Crystal record: NaLiCl2 (P4/mmm)

This crystal was modelled from AgCuCl2 (P4/mmm; itself made from AgCl by substitution) by replacing Ag by Na, then replacing Cu by Li.

How was it computed?
We optimised the atoms and lattice with plane-wave PBE in GPAW, keeping the symmetry. For comparison we relaxed it with the machine-learned potential PET-OMat-S.

Computing times, on virtual CPUs of a shared server
Method | k-points | One run
PBE (GPAW) | 9×9×7 | 46 s on 2 CPUs
PET-OMat-S | n/a | under 1 s on 1 CPU
One run is the wall time to compute the 4-atom cell from scratch, at fixed geometry with those k-points, plus any analysis of its bands, orbitals and charges, which differs between methods.

A machine-learned potential finds that this structure, once disturbed, distorts and gains at least 5 meV per atom.

Where are the atoms?
The crystal is tetragonal (P4/mmm). Its primitive cell in extended XYZ format, in Å:
4
Lattice="3.8584 0 0 0 3.8584 0 0 0 5.4516" pbc="T T T"
Cl 0 0 2.726
Cl 1.929 1.929 0
Li 1.929 1.929 2.726
Na 0 0 0

Na has 6 Cl at 2.73 Å; Li has 6 Cl at 2.73 Å.

What is known of its stability?
At 0 K, PET-OMat-S finds it unstable, with imaginary vibration at the zone centre (down to 71i cm⁻¹).

What does the calculation predict?
Band gap (eV): PBE gives 5.43
Formation energy (eV/atom): PBE gives −1.816, PET-OMat-S gives −1.922
Volume per atom (Å³): PBE gives 20.29, PET-OMat-S gives 20.40
Bulk modulus (GPa): PET-OMat-S gives 27
Harmonic-mean electron mass (m_e): PBE gives 0.435

In PBE the gap is direct; the valence edge is mainly Cl p; the conduction edge is mainly Cl s and Na s. Local-orbital LDA in the program SIESTA disagrees on the volume per atom, giving 18.39 Å³.